Relaxed structures: TiNbVN3

Biaxial strain was applied to TiNbVN3 in the (100) plane. Positive strain is tensile. Indices refer to the conventional cell of the ordered crystal (Imm2). The atoms and the rest of the lattice relaxed, so that the only stress is the imposed one.

TiNbVN3 (Imm2), +1.5% biaxial strain in the (100) plane, relaxed in LDA (VASP):
{"group": "Imm2", "cell": {"a": 2.924, "b": 4.275, "c": 9.091}, "sites": [["N", "2b", 0, 0.5, 0.0081], ["N", "2b", 0, 0.5, 0.3336], ["N", "2b", 0, 0.5, 0.6563], ["Nb", "2a", 0, 0, 0.3283], ["Ti", "2a", 0, 0, 0.0008], ["V", "2a", 0, 0, 0.6728]]}

TiNbVN3 (Imm2), +3% biaxial strain in the (100) plane, relaxed in LDA (VASP):
{"group": "Imm2", "cell": {"a": 2.896, "b": 4.338, "c": 9.225}, "sites": [["N", "2b", 0, 0.5, 0.0084], ["N", "2b", 0, 0.5, 0.3333], ["N", "2b", 0, 0.5, 0.6565], ["Nb", "2a", 0, 0, 0.3285], ["Ti", "2a", 0, 0, 0.0009], ["V", "2a", 0, 0, 0.6724]]}

TiNbVN3 (Imm2), +4.5% biaxial strain in the (100) plane, relaxed in LDA (VASP):
{"group": "Imm2", "cell": {"a": 2.867, "b": 4.401, "c": 9.36}, "sites": [["N", "2b", 0, 0.5, 0.0086], ["N", "2b", 0, 0.5, 0.3332], ["N", "2b", 0, 0.5, 0.6567], ["Nb", "2a", 0, 0, 0.3287], ["Ti", "2a", 0, 0, 0.001], ["V", "2a", 0, 0, 0.6718]]}

TiNbVN3 (Imm2), +4.5% biaxial strain in the (100) plane, other dimensions held, relaxed in LDA (VASP):
{"group": "Imm2", "cell": {"a": 2.954, "b": 4.401, "c": 9.36}, "sites": [["N", "2b", 0, 0.5, 0.0067], ["N", "2b", 0, 0.5, 0.3334], ["N", "2b", 0, 0.5, 0.6569], ["Nb", "2a", 0, 0, 0.3276], ["Ti", "2a", 0, 0, 0.0026], ["V", "2a", 0, 0, 0.6728]]}
